Relaxed structures: Ca2Ag4Al5

One point defect at a time was put into Ca2Ag4Al5: Ca vacancy; Ca interstitial. The perfect cell has 33 atoms. Its lattice was held, and the atoms relaxed.

Ca2Ag4Al5 (Fmmm), relaxed in r2SCAN:
{"group": "Fmmm", "cell": {"a": 5.461, "b": 9.449, "c": 17.263}, "sites": [["Ag", "16m", 0, 0.1632, 0.1297], ["Al", "4a", 0, 0, 0], ["Al", "8e", 0.25, 0.25, 0], ["Al", "8f", 0.25, 0.25, 0.25], ["Ca", "8i", 0, 0, 0.3796]]}

Ca2Ag4Al5 (Fmmm), relaxed in PBEsol:
{"group": "Fmmm", "cell": {"a": 5.454, "b": 9.346, "c": 17.128}, "sites": [["Ag", "16m", 0, 0.162, 0.1298], ["Al", "4a", 0, 0, 0], ["Al", "8e", 0.25, 0.25, 0], ["Al", "8f", 0.25, 0.25, 0.25], ["Ca", "8i", 0, 0, 0.3799]]}

Ca2Ag4Al5 (Fmmm), relaxed in r2SCAN+D3(BJ)-ATM:
{"group": "Fmmm", "cell": {"a": 5.442, "b": 9.382, "c": 17.203}, "sites": [["Ag", "16m", 0, 0.1627, 0.3701], ["Al", "4b", 0, 0, 0.5], ["Al", "8e", 0.25, 0.25, 0], ["Al", "8f", 0.25, 0.25, 0.25], ["Ca", "8i", 0, 0, 0.1204]]}

A neutral Ca vacancy in Ca2Ag4Al5 (Fmmm), 33-atom cell, relaxed in r2SCAN:
{"group": "Fmm2", "cell": {"a": 9.449, "b": 16.384, "c": 17.263}, "sites": [["Ag", "8d", 0.1634, 0, 0.1282], ["Ag", "8d", 0.1837, 0, 0.8718], ["Ag", "16e", 0.1575, 0.1635, 0.3709], ["Ag", "16e", 0.1631, 0.1665, 0.6303], ["Al", "4a", 0, 0, 0.9967], ["Al", "8b", 0.25, 0.25, 0.252], ["Al", "8b", 0.25, 0.25, 0.499], ["Al", "8c", 0, 0.1679, 0.5004], ["Al", "16e", 0.2429, 0.083, 0.25], ["Al", "16e", 0.2487, 0.0842, 0.9997], ["Ca", "4a", 0, 0, 0.6216], ["Ca", "8c", 0, 0.1643, 0.8773], ["Ca", "8c", 0, 0.167, 0.1204]]}

A neutral Ca vacancy in Ca2Ag4Al5 (Fmmm), 33-atom cell, relaxed in PBEsol:
{"group": "Fmm2", "cell": {"a": 9.346, "b": 16.362, "c": 17.128}, "sites": [["Ag", "8d", 0.1616, 0, 0.1279], ["Ag", "8d", 0.1789, 0, 0.8712], ["Ag", "16e", 0.1568, 0.1634, 0.371], ["Ag", "16e", 0.1619, 0.1664, 0.6306], ["Al", "4a", 0, 0, 0.9962], ["Al", "8b", 0.25, 0.25, 0.2521], ["Al", "8b", 0.25, 0.25, 0.499], ["Al", "8c", 0, 0.1678, 0.5006], ["Al", "16e", 0.2411, 0.083, 0.2501], ["Al", "16e", 0.2492, 0.0841, 0.9995], ["Ca", "4a", 0, 0, 0.6228], ["Ca", "8c", 0, 0.1648, 0.8775], ["Ca", "8c", 0, 0.1673, 0.12]]}

A neutral Ca vacancy in Ca2Ag4Al5 (Fmmm), 33-atom cell, relaxed in r2SCAN+D3(BJ)-ATM:
{"group": "Fmm2", "cell": {"a": 9.382, "b": 16.326, "c": 17.203}, "sites": [["Ag", "8d", 0.1627, 0, 0.1282], ["Ag", "8d", 0.1827, 0, 0.8715], ["Ag", "16e", 0.157, 0.1633, 0.3708], ["Ag", "16e", 0.1627, 0.1665, 0.6306], ["Al", "4a", 0, 0, 0.9965], ["Al", "8b", 0.25, 0.25, 0.252], ["Al", "8b", 0.25, 0.25, 0.499], ["Al", "8c", 0, 0.1679, 0.5005], ["Al", "16e", 0.2422, 0.083, 0.2501], ["Al", "16e", 0.2489, 0.0841, 0.9997], ["Ca", "4a", 0, 0, 0.622], ["Ca", "8c", 0, 0.1644, 0.8773], ["Ca", "8c", 0, 0.1671, 0.1202]]}

A neutral Ca interstitial in Ca2Ag4Al5 (Fmmm), 33-atom cell, relaxed in r2SCAN:
{"group": "C2/m", "cell": {"a": 16.384, "b": 9.449, "c": 11.9, "beta": 133.5}, "sites": [["Ag", "8j", 0.0379, 0.3302, 0.7472], ["Ag", "8j", 0.1306, 0.1651, 0.2617], ["Ag", "8j", 0.1993, 0.1754, 0.7404], ["Al", "2a", 0, 0, 0], ["Al", "4e", 0.25, 0.25, 0], ["Al", "4h", 0, 0.3361, 0.5], ["Al", "4i", 0.17, 0.5, 0.0062], ["Al", "8j", 0.0835, 0.2538, 0.0039], ["Al", "8j", 0.1644, 0.2413, 0.4996], ["Ca", "2c", 0, 0, 0.5], ["Ca", "4i", 0.0659, 0, 0.8138], ["Ca", "4i", 0.1236, 0.5, 0.2418], ["Ca", "4i", 0.2271, 0.5, 0.7803]]}

A neutral Ca interstitial in Ca2Ag4Al5 (Fmmm), 33-atom cell, relaxed in PBEsol:
{"group": "C2/m", "cell": {"a": 16.362, "b": 9.346, "c": 11.844, "beta": 133.69}, "sites": [["Ag", "8j", 0.0377, 0.332, 0.7473], ["Ag", "8j", 0.1313, 0.1635, 0.2622], ["Ag", "8j", 0.199, 0.1748, 0.7404], ["Al", "2a", 0, 0, 0], ["Al", "4e", 0.25, 0.25, 0], ["Al", "4h", 0, 0.3394, 0.5], ["Al", "4i", 0.1701, 0.5, 0.0063], ["Al", "8j", 0.0834, 0.2539, 0.004], ["Al", "8j", 0.1639, 0.2403, 0.4993], ["Ca", "2c", 0, 0, 0.5], ["Ca", "4i", 0.0655, 0, 0.8131], ["Ca", "4i", 0.1232, 0.5, 0.2408], ["Ca", "4i", 0.2276, 0.5, 0.7817]]}

A neutral Ca interstitial in Ca2Ag4Al5 (Fmmm), 33-atom cell, relaxed in r2SCAN+D3(BJ)-ATM:
{"group": "C2/m", "cell": {"a": 16.326, "b": 9.382, "c": 11.858, "beta": 133.5}, "sites": [["Ag", "8j", 0.0377, 0.331, 0.747], ["Ag", "8j", 0.131, 0.1644, 0.2621], ["Ag", "8j", 0.1992, 0.175, 0.7402], ["Al", "2a", 0, 0, 0], ["Al", "4e", 0.25, 0.25, 0], ["Al", "4h", 0, 0.3376, 0.5], ["Al", "4i", 0.1701, 0.5, 0.0064], ["Al", "8j", 0.0835, 0.2538, 0.0038], ["Al", "8j", 0.1643, 0.2411, 0.4995], ["Ca", "2c", 0, 0, 0.5], ["Ca", "4i", 0.0656, 0, 0.8129], ["Ca", "4i", 0.1235, 0.5, 0.2416], ["Ca", "4i", 0.2276, 0.5, 0.7814]]}
